Relaxed structures: InAs

A uniaxial stress strained InAs along [0001]. Positive strain is tensile. The atoms and the rest of the lattice relaxed, so that the only stress is the imposed one.

InAs (P63mc), relaxed in vdW-DF2 (VASP):
{"group": "P6_3mc", "cell": {"a": 4.496, "c": 7.416}, "sites": [["As", "2b", "1/3", "2/3", 0.3746], ["In", "2b", "1/3", "2/3", 0.0008]]}

InAs (P63mc), relaxed in SCAN0 (VASP):
{"group": "P6_3mc", "cell": {"a": 4.264, "c": 7.018}, "sites": [["As", "2b", "1/3", "2/3", 0.3747], ["In", "2b", "1/3", "2/3", 0.0007]]}

InAs (P63mc), relaxed in rev-vdW-DF2 (CP2K):
{"group": "P6_3mc", "cell": {"a": 4.365, "c": 7.187}, "sites": [["As", "2b", "1/3", "2/3", 0.3747], ["In", "2b", "1/3", "2/3", 0.0007]]}

InAs (P63mc), -1.6% uniaxial strain along [0001], relaxed in r2SCAN (our DFT code):
{"group": "P6_3mc", "cell": {"a": 4.326, "c": 6.97}, "sites": [["As", "2b", "1/3", "2/3", 0.3765], ["In", "2b", "1/3", "2/3", 0.9989]]}

InAs (P63mc), -1.6% uniaxial strain along [0001], relaxed in PBEsol (our DFT code):
{"group": "P6_3mc", "cell": {"a": 4.311, "c": 6.945}, "sites": [["As", "2b", "1/3", "2/3", 0.3766], ["In", "2b", "1/3", "2/3", 0.9988]]}

InAs (P63mc), -1.6% uniaxial strain along [0001], relaxed in vdW-DF2 (VASP):
{"group": "P6_3mc", "cell": {"a": 4.51, "c": 7.297}, "sites": [["As", "2b", "1/3", "2/3", 0.3759], ["In", "2b", "1/3", "2/3", 0.9995]]}

InAs (P63mc), -1.6% uniaxial strain along [0001], relaxed in LAK (VASP):
{"group": "P6_3mc", "cell": {"a": 4.401, "c": 7.088}, "sites": [["As", "2b", "1/3", "2/3", 0.3762], ["In", "2b", "1/3", "2/3", 0.9992]]}

InAs (P63mc), -1.6% uniaxial strain along [0001], relaxed in SCAN0 (VASP):
{"group": "P6_3mc", "cell": {"a": 4.282, "c": 6.892}, "sites": [["As", "2b", "1/3", "2/3", 0.3766], ["In", "2b", "1/3", "2/3", 0.9988]]}

InAs (P63mc), -1.6% uniaxial strain along [0001], relaxed in HSE06 (VASP):
{"group": "P6_3mc", "cell": {"a": 4.324, "c": 6.955}, "sites": [["As", "2b", "1/3", "2/3", 0.3767], ["In", "2b", "1/3", "2/3", 0.9987]]}

InAs (P63mc), -1.6% uniaxial strain along [0001], relaxed in rev-vdW-DF2 (CP2K):
{"group": "P6_3mc", "cell": {"a": 4.381, "c": 7.072}, "sites": [["As", "2b", "1/3", "2/3", 0.3763], ["In", "2b", "1/3", "2/3", 0.9991]]}

InAs (P63mc), -0.8% uniaxial strain along [0001], relaxed in r2SCAN (our DFT code):
{"group": "P6_3mc", "cell": {"a": 4.318, "c": 7.026}, "sites": [["As", "2b", "1/3", "2/3", 0.3757], ["In", "2b", "1/3", "2/3", 0.9997]]}

InAs (P63mc), -0.8% uniaxial strain along [0001], relaxed in PBEsol (our DFT code):
{"group": "P6_3mc", "cell": {"a": 4.303, "c": 7.001}, "sites": [["As", "2b", "1/3", "2/3", 0.3757], ["In", "2b", "1/3", "2/3", 0.9997]]}

InAs (P63mc), -0.8% uniaxial strain along [0001], relaxed in vdW-DF2 (VASP):
{"group": "P6_3mc", "cell": {"a": 4.503, "c": 7.356}, "sites": [["As", "2b", "1/3", "2/3", 0.3752], ["In", "2b", "1/3", "2/3", 0.0002]]}

InAs (P63mc), -0.8% uniaxial strain along [0001], relaxed in LAK (VASP):
{"group": "P6_3mc", "cell": {"a": 4.394, "c": 7.146}, "sites": [["As", "2b", "1/3", "2/3", 0.3753], ["In", "2b", "1/3", "2/3", 0.0001]]}

InAs (P63mc), -0.8% uniaxial strain along [0001], relaxed in SCAN0 (VASP):
{"group": "P6_3mc", "cell": {"a": 4.274, "c": 6.948}, "sites": [["As", "2b", "1/3", "2/3", 0.3757], ["In", "2b", "1/3", "2/3", 0.9997]]}

InAs (P63mc), -0.8% uniaxial strain along [0001], relaxed in HSE06 (VASP):
{"group": "P6_3mc", "cell": {"a": 4.317, "c": 7.012}, "sites": [["As", "2b", "1/3", "2/3", 0.3759], ["In", "2b", "1/3", "2/3", 0.9995]]}

InAs (P63mc), -0.8% uniaxial strain along [0001], relaxed in rev-vdW-DF2 (CP2K):
{"group": "P6_3mc", "cell": {"a": 4.373, "c": 7.129}, "sites": [["As", "2b", "1/3", "2/3", 0.3754], ["In", "2b", "1/3", "2/3", 0]]}

InAs (P63mc), +0.8% uniaxial strain along [0001], relaxed in r2SCAN (our DFT code):
{"group": "P6_3mc", "cell": {"a": 4.303, "c": 7.14}, "sites": [["As", "2b", "1/3", "2/3", 0.3742], ["In", "2b", "1/3", "2/3", 0.0012]]}

InAs (P63mc), +0.8% uniaxial strain along [0001], relaxed in PBEsol (our DFT code):
{"group": "P6_3mc", "cell": {"a": 4.287, "c": 7.114}, "sites": [["As", "2b", "1/3", "2/3", 0.3741], ["In", "2b", "1/3", "2/3", 0.0013]]}

InAs (P63mc), +0.8% uniaxial strain along [0001], relaxed in vdW-DF2 (VASP):
{"group": "P6_3mc", "cell": {"a": 4.49, "c": 7.475}, "sites": [["As", "2b", "1/3", "2/3", 0.3741], ["In", "2b", "1/3", "2/3", 0.0013]]}

InAs (P63mc), +0.8% uniaxial strain along [0001], relaxed in LAK (VASP):
{"group": "P6_3mc", "cell": {"a": 4.382, "c": 7.261}, "sites": [["As", "2b", "1/3", "2/3", 0.3743], ["In", "2b", "1/3", "2/3", 0.0011]]}

InAs (P63mc), +0.8% uniaxial strain along [0001], relaxed in SCAN0 (VASP):
{"group": "P6_3mc", "cell": {"a": 4.258, "c": 7.06}, "sites": [["As", "2b", "1/3", "2/3", 0.3742], ["In", "2b", "1/3", "2/3", 0.0012]]}

InAs (P63mc), +0.8% uniaxial strain along [0001], relaxed in HSE06 (VASP):
{"group": "P6_3mc", "cell": {"a": 4.302, "c": 7.125}, "sites": [["As", "2b", "1/3", "2/3", 0.3744], ["In", "2b", "1/3", "2/3", 0.001]]}

InAs (P63mc), +0.8% uniaxial strain along [0001], relaxed in rev-vdW-DF2 (CP2K):
{"group": "P6_3mc", "cell": {"a": 4.357, "c": 7.244}, "sites": [["As", "2b", "1/3", "2/3", 0.3739], ["In", "2b", "1/3", "2/3", 0.0015]]}

InAs (P63mc), +1.6% uniaxial strain along [0001], relaxed in r2SCAN (our DFT code):
{"group": "P6_3mc", "cell": {"a": 4.297, "c": 7.196}, "sites": [["As", "2b", "1/3", "2/3", 0.3735], ["In", "2b", "1/3", "2/3", 0.0019]]}

InAs (P63mc), +1.6% uniaxial strain along [0001], relaxed in PBEsol (our DFT code):
{"group": "P6_3mc", "cell": {"a": 4.28, "c": 7.171}, "sites": [["As", "2b", "1/3", "2/3", 0.3733], ["In", "2b", "1/3", "2/3", 0.0021]]}

InAs (P63mc), +1.6% uniaxial strain along [0001], relaxed in LDA (GPAW):
{"group": "P6_3mc", "cell": {"a": 4.23, "c": 7.093}, "sites": [["As", "2b", "1/3", "2/3", 0.3732], ["In", "2b", "1/3", "2/3", 0.0022]]}

InAs (P63mc), +1.6% uniaxial strain along [0001], relaxed in vdW-DF2 (VASP):
{"group": "P6_3mc", "cell": {"a": 4.484, "c": 7.534}, "sites": [["As", "2b", "1/3", "2/3", 0.3735], ["In", "2b", "1/3", "2/3", 0.0019]]}

InAs (P63mc), +1.6% uniaxial strain along [0001], relaxed in LAK (VASP):
{"group": "P6_3mc", "cell": {"a": 4.376, "c": 7.319}, "sites": [["As", "2b", "1/3", "2/3", 0.3736], ["In", "2b", "1/3", "2/3", 0.0018]]}

InAs (P63mc), +1.6% uniaxial strain along [0001], relaxed in SCAN0 (VASP):
{"group": "P6_3mc", "cell": {"a": 4.252, "c": 7.116}, "sites": [["As", "2b", "1/3", "2/3", 0.3735], ["In", "2b", "1/3", "2/3", 0.0019]]}

InAs (P63mc), +1.6% uniaxial strain along [0001], relaxed in HSE06 (VASP):
{"group": "P6_3mc", "cell": {"a": 4.294, "c": 7.181}, "sites": [["As", "2b", "1/3", "2/3", 0.3737], ["In", "2b", "1/3", "2/3", 0.0017]]}

InAs (P63mc), +1.6% uniaxial strain along [0001], relaxed in rev-vdW-DF2 (CP2K):
{"group": "P6_3mc", "cell": {"a": 4.35, "c": 7.302}, "sites": [["As", "2b", "1/3", "2/3", 0.3733], ["In", "2b", "1/3", "2/3", 0.0021]]}

InAs (P63mc), +1.6% uniaxial strain along [0001], other dimensions held, relaxed in r2SCAN (our DFT code):
{"group": "P6_3mc", "cell": {"a": 4.31, "c": 7.196}, "sites": [["As", "2b", "1/3", "2/3", 0.3737], ["In", "2b", "1/3", "2/3", 0.0017]]}

InAs (P63mc), +1.6% uniaxial strain along [0001], other dimensions held, relaxed in PBEsol (our DFT code):
{"group": "P6_3mc", "cell": {"a": 4.295, "c": 7.171}, "sites": [["As", "2b", "1/3", "2/3", 0.3737], ["In", "2b", "1/3", "2/3", 0.0017]]}

InAs (P63mc), +1.6% uniaxial strain along [0001], other dimensions held, relaxed in vdW-DF2 (VASP):
{"group": "P6_3mc", "cell": {"a": 4.497, "c": 7.534}, "sites": [["As", "2b", "1/3", "2/3", 0.3737], ["In", "2b", "1/3", "2/3", 0.0017]]}

InAs (P63mc), +1.6% uniaxial strain along [0001], other dimensions held, relaxed in LAK (VASP):
{"group": "P6_3mc", "cell": {"a": 4.389, "c": 7.319}, "sites": [["As", "2b", "1/3", "2/3", 0.374], ["In", "2b", "1/3", "2/3", 0.0014]]}

InAs (P63mc), +1.6% uniaxial strain along [0001], other dimensions held, relaxed in SCAN0 (VASP):
{"group": "P6_3mc", "cell": {"a": 4.265, "c": 7.116}, "sites": [["As", "2b", "1/3", "2/3", 0.3737], ["In", "2b", "1/3", "2/3", 0.0017]]}

InAs (P63mc), +1.6% uniaxial strain along [0001], other dimensions held, relaxed in HSE06 (VASP):
{"group": "P6_3mc", "cell": {"a": 4.309, "c": 7.181}, "sites": [["As", "2b", "1/3", "2/3", 0.374], ["In", "2b", "1/3", "2/3", 0.0014]]}

InAs (P63mc), +1.6% uniaxial strain along [0001], other dimensions held, relaxed in rev-vdW-DF2 (CP2K):
{"group": "P6_3mc", "cell": {"a": 4.365, "c": 7.302}, "sites": [["As", "2b", "1/3", "2/3", 0.3736], ["In", "2b", "1/3", "2/3", 0.0018]]}
